Relaxed structures: BeCl2

In BeCl2, every Be atom was replaced by Mg, Zn or Cd. Each began in the structure of BeCl2, and the atoms and the lattice relaxed within its symmetry.

BeCl2 (Ibam), relaxed in PBE+D3(BJ) (GPAW):
{"group": "Ibam", "cell": {"a": 5.168, "b": 9.771, "c": 5.205}, "sites": [["Be", "4a", 0, 0, 0.25], ["Cl", "8j", 0.2131, 0.1131, 0]]}

MgCl2 (Ibam), unstable to distortion according to a learned potential, relaxed in PBE+D3(BJ) (GPAW) (doubtful):
{"group": "Ibam", "cell": {"a": 6.153, "b": 7.674, "c": 6.48}, "sites": [["Cl", "8j", 0.2274, 0.1329, 0], ["Mg", "4a", 0, 0, 0.25]]}

ZnCl2 (Ibam), relaxed in PBE+D3(BJ) (GPAW) (doubtful):
{"group": "Ibam", "cell": {"a": 5.215, "b": 9.796, "c": 6.085}, "sites": [["Cl", "8j", 0.2352, 0.1236, 0], ["Zn", "4a", 0, 0, 0.25]]}

CdCl2 (Ibam), unstable to distortion according to a learned potential, relaxed in PBE+D3(BJ) (GPAW):
{"group": "Ibam", "cell": {"a": 4.069, "b": 11.956, "c": 6.795}, "sites": [["Cd", "4a", 0, 0, 0.25], ["Cl", "8j", 0.2279, 0.3755, 0.5]]}

CdCl2 (Ibam), unstable to distortion according to a learned potential, relaxed in r2SCAN+rVV10 (VASP):
{"group": "Ibam", "cell": {"a": 3.913, "b": 12.114, "c": 6.749}, "sites": [["Cd", "4a", 0, 0, 0.25], ["Cl", "8j", 0.217, 0.3757, 0.5]]}
